Relaxed structures: GaSe

Hydrostatic pressure was applied to GaSe. The atoms and the lattice relaxed at each pressure.

GaSe (R-3m), at 1 GPa, relaxed in HSE06+D3 (VASP):
{"group": "R-3m", "cell": {"a": 3.748, "c": 23.821}, "sites": [["Ga", "6c", 0, 0, 0.051], ["Se", "6c", 0, 0, 0.234]]}

GaSe (R-3m), at 1 GPa, relaxed in rev-vdW-DF2 (Quantum ESPRESSO):
{"group": "R-3m", "cell": {"a": 3.775, "c": 23.519}, "sites": [["Ga", "6c", 0, 0, 0.0516], ["Se", "6c", 0, 0, 0.2317]]}

GaSe (R-3m), at 1 GPa, relaxed in r2SCAN+D3(BJ) (VASP):
{"group": "R-3m", "cell": {"a": 3.742, "c": 23.564}, "sites": [["Ga", "6c", 0, 0, 0.0512], ["Se", "6c", 0, 0, 0.2332]]}

GaSe (R-3m), at 2 GPa, relaxed in HSE06+D3 (VASP):
{"group": "R-3m", "cell": {"a": 3.728, "c": 23.419}, "sites": [["Ga", "6c", 0, 0, 0.0517], ["Se", "6c", 0, 0, 0.2324]]}

GaSe (R-3m), at 2 GPa, relaxed in rev-vdW-DF2 (Quantum ESPRESSO):
{"group": "R-3m", "cell": {"a": 3.753, "c": 23.21}, "sites": [["Ga", "6c", 0, 0, 0.0521], ["Se", "6c", 0, 0, 0.2304]]}

GaSe (R-3m), at 2 GPa, relaxed in r2SCAN+D3(BJ) (VASP):
{"group": "R-3m", "cell": {"a": 3.724, "c": 23.214}, "sites": [["Ga", "6c", 0, 0, 0.0518], ["Se", "6c", 0, 0, 0.2318]]}

GaSe (R-3m), at 3 GPa, relaxed in HSE06+D3 (VASP):
{"group": "R-3m", "cell": {"a": 3.709, "c": 23.11}, "sites": [["Ga", "6c", 0, 0, 0.0522], ["Se", "6c", 0, 0, 0.2311]]}

GaSe (R-3m), at 3 GPa, relaxed in rev-vdW-DF2 (Quantum ESPRESSO):
{"group": "R-3m", "cell": {"a": 3.731, "c": 22.982}, "sites": [["Ga", "6c", 0, 0, 0.0524], ["Se", "6c", 0, 0, 0.2295]]}

GaSe (R-3m), at 3 GPa, relaxed in r2SCAN+D3(BJ) (VASP):
{"group": "R-3m", "cell": {"a": 3.705, "c": 22.989}, "sites": [["Ga", "6c", 0, 0, 0.0521], ["Se", "6c", 0, 0, 0.2309]]}
